Relaxed structures: Ca2ZnO3

In Ca2ZnO3, every Ca atom was replaced by Sr, Ba or Pb. Each began in the structure of Ca2ZnO3, and the atoms and the lattice relaxed within its symmetry.

Ca2ZnO3 (P-3m1), relaxed in PBEsol+D3(BJ) (GPAW):
{"group": "P-3m1", "cell": {"a": 3.252, "c": 7.75}, "sites": [["Ca", "2d", "1/3", "2/3", 0.3204], ["O", "1b", 0, 0, 0.5], ["O", "2d", "1/3", "2/3", 0.8538], ["Zn", "1a", 0, 0, 0]]}

Ca2ZnO3 (P-3m1), relaxed in sX-LDA (VASP):
{"group": "P-3m1", "cell": {"a": 3.227, "c": 7.787}, "sites": [["Ca", "2d", "1/3", "2/3", 0.3216], ["O", "1b", 0, 0, 0.5], ["O", "2d", "1/3", "2/3", 0.853], ["Zn", "1a", 0, 0, 0]]}

Sr2ZnO3 (P-3m1), unstable to distortion according to a learned potential, relaxed in PBEsol+D3(BJ) (GPAW):
{"group": "P-3m1", "cell": {"a": 3.424, "c": 8.143}, "sites": [["O", "1b", 0, 0, 0.5], ["O", "2d", "1/3", "2/3", 0.8672], ["Sr", "2d", "1/3", "2/3", 0.3132], ["Zn", "1a", 0, 0, 0]]}

Sr2ZnO3 (P-3m1), unstable to distortion according to a learned potential, relaxed in r2SCAN (GPAW):
{"group": "P-3m1", "cell": {"a": 3.467, "c": 8.3}, "sites": [["O", "1b", 0, 0, 0.5], ["O", "2d", "1/3", "2/3", 0.8665], ["Sr", "2d", "1/3", "2/3", 0.3139], ["Zn", "1a", 0, 0, 0]]}

Sr2ZnO3 (P-3m1), unstable to distortion according to a learned potential, relaxed in HSE06 (VASP):
{"group": "P-3m1", "cell": {"a": 3.464, "c": 8.317}, "sites": [["O", "1b", 0, 0, 0.5], ["O", "2d", "1/3", "2/3", 0.865], ["Sr", "2d", "1/3", "2/3", 0.3149], ["Zn", "1a", 0, 0, 0]]}

Sr2ZnO3 (P-3m1), unstable to distortion according to a learned potential, relaxed in sX-LDA (VASP):
{"group": "P-3m1", "cell": {"a": 3.394, "c": 8.21}, "sites": [["O", "1b", 0, 0, 0.5], ["O", "2d", "1/3", "2/3", 0.8657], ["Sr", "2d", "1/3", "2/3", 0.3149], ["Zn", "1a", 0, 0, 0]]}

Sr2ZnO3 (P-3m1), unstable to distortion according to a learned potential, relaxed in LDA (SIESTA):
{"group": "P-3m1", "cell": {"a": 3.416, "c": 8.121}, "sites": [["O", "1b", 0, 0, 0.5], ["O", "2d", "1/3", "2/3", 0.8677], ["Sr", "2d", "1/3", "2/3", 0.3133], ["Zn", "1a", 0, 0, 0]]}

Ba2ZnO3 (P-3m1), unstable to distortion according to a learned potential, relaxed in PBEsol+D3(BJ) (GPAW):
{"group": "P-3m1", "cell": {"a": 3.6, "c": 8.629}, "sites": [["Ba", "2d", "1/3", "2/3", 0.3057], ["O", "1b", 0, 0, 0.5], ["O", "2d", "1/3", "2/3", 0.881], ["Zn", "1a", 0, 0, 0]]}

Ba2ZnO3 (P-3m1), unstable to distortion according to a learned potential, relaxed in r2SCAN (GPAW):
{"group": "P-3m1", "cell": {"a": 3.654, "c": 8.816}, "sites": [["Ba", "2d", "1/3", "2/3", 0.3068], ["O", "1b", 0, 0, 0.5], ["O", "2d", "1/3", "2/3", 0.8797], ["Zn", "1a", 0, 0, 0]]}

Ba2ZnO3 (P-3m1), unstable to distortion according to a learned potential, relaxed in HSE06 (VASP):
{"group": "P-3m1", "cell": {"a": 3.624, "c": 8.811}, "sites": [["Ba", "2d", "1/3", "2/3", 0.3084], ["O", "1b", 0, 0, 0.5], ["O", "2d", "1/3", "2/3", 0.8767], ["Zn", "1a", 0, 0, 0]]}

Ba2ZnO3 (P-3m1), unstable to distortion according to a learned potential, relaxed in sX-LDA (VASP):
{"group": "P-3m1", "cell": {"a": 3.538, "c": 8.723}, "sites": [["Ba", "2d", "1/3", "2/3", 0.3084], ["O", "1b", 0, 0, 0.5], ["O", "2d", "1/3", "2/3", 0.8778], ["Zn", "1a", 0, 0, 0]]}

Ba2ZnO3 (P-3m1), unstable to distortion according to a learned potential, relaxed in LDA (SIESTA):
{"group": "P-3m1", "cell": {"a": 3.59, "c": 8.599}, "sites": [["Ba", "2d", "1/3", "2/3", 0.3057], ["O", "1b", 0, 0, 0.5], ["O", "2d", "1/3", "2/3", 0.8814], ["Zn", "1a", 0, 0, 0]]}

Pb2ZnO3 (P-3m1), unstable to distortion according to a learned potential, relaxed in PBEsol+D3(BJ) (GPAW):
{"group": "P-3m1", "cell": {"a": 3.374, "c": 8.592}, "sites": [["O", "1b", 0, 0, 0.5], ["O", "2d", "1/3", "2/3", 0.8777], ["Pb", "2d", "1/3", "2/3", 0.3133], ["Zn", "1a", 0, 0, 0]]}

Pb2ZnO3 (P-3m1), unstable to distortion according to a learned potential, relaxed in r2SCAN (GPAW):
{"group": "P-3m1", "cell": {"a": 3.427, "c": 8.687}, "sites": [["O", "1b", 0, 0, 0.5], ["O", "2d", "1/3", "2/3", 0.8761], ["Pb", "2d", "1/3", "2/3", 0.3137], ["Zn", "1a", 0, 0, 0]]}

Pb2ZnO3 (P-3m1), unstable to distortion according to a learned potential, relaxed in HSE06 (VASP):
{"group": "P-3m1", "cell": {"a": 3.435, "c": 8.686}, "sites": [["O", "1b", 0, 0, 0.5], ["O", "2d", "1/3", "2/3", 0.8738], ["Pb", "2d", "1/3", "2/3", 0.3141], ["Zn", "1a", 0, 0, 0]]}

Pb2ZnO3 (P-3m1), unstable to distortion according to a learned potential, relaxed in sX-LDA (VASP):
{"group": "P-3m1", "cell": {"a": 3.366, "c": 8.615}, "sites": [["O", "1b", 0, 0, 0.5], ["O", "2d", "1/3", "2/3", 0.8747], ["Pb", "2d", "1/3", "2/3", 0.314], ["Zn", "1a", 0, 0, 0]]}

Pb2ZnO3 (P-3m1), unstable to distortion according to a learned potential, relaxed in LDA (SIESTA):
{"group": "P-3m1", "cell": {"a": 3.391, "c": 8.55}, "sites": [["O", "1b", 0, 0, 0.5], ["O", "2d", "1/3", "2/3", 0.8792], ["Pb", "2d", "1/3", "2/3", 0.3127], ["Zn", "1a", 0, 0, 0]]}

Sr2ZnO3 (P-3m1), held on the lattice of Ca2ZnO3, relaxed in PBEsol+D3(BJ) (GPAW):
{"group": "P-3m1", "cell": {"a": 3.252, "c": 7.75}, "sites": [["O", "1b", 0, 0, 0.5], ["O", "2d", "1/3", "2/3", 0.8712], ["Sr", "2d", "1/3", "2/3", 0.3118], ["Zn", "1a", 0, 0, 0]]}

Sr2ZnO3 (P-3m1), held on the lattice of Ca2ZnO3, relaxed in r2SCAN (GPAW):
{"group": "P-3m1", "cell": {"a": 3.29, "c": 7.886}, "sites": [["O", "1b", 0, 0, 0.5], ["O", "2d", "1/3", "2/3", 0.8709], ["Sr", "2d", "1/3", "2/3", 0.3122], ["Zn", "1a", 0, 0, 0]]}

Sr2ZnO3 (P-3m1), held on the lattice of Ca2ZnO3, relaxed in HSE06 (VASP):
{"group": "P-3m1", "cell": {"a": 3.292, "c": 7.91}, "sites": [["O", "1b", 0, 0, 0.5], ["O", "2d", "1/3", "2/3", 0.869], ["Sr", "2d", "1/3", "2/3", 0.3132], ["Zn", "1a", 0, 0, 0]]}

Sr2ZnO3 (P-3m1), held on the lattice of Ca2ZnO3, relaxed in sX-LDA (VASP):
{"group": "P-3m1", "cell": {"a": 3.227, "c": 7.788}, "sites": [["O", "1b", 0, 0, 0.5], ["O", "2d", "1/3", "2/3", 0.87], ["Sr", "2d", "1/3", "2/3", 0.313], ["Zn", "1a", 0, 0, 0]]}

Sr2ZnO3 (P-3m1), held on the lattice of Ca2ZnO3, relaxed in LDA (SIESTA):
{"group": "P-3m1", "cell": {"a": 3.236, "c": 7.731}, "sites": [["O", "1b", 0, 0, 0.5], ["O", "2d", "1/3", "2/3", 0.8719], ["Sr", "2d", "1/3", "2/3", 0.3116], ["Zn", "1a", 0, 0, 0]]}
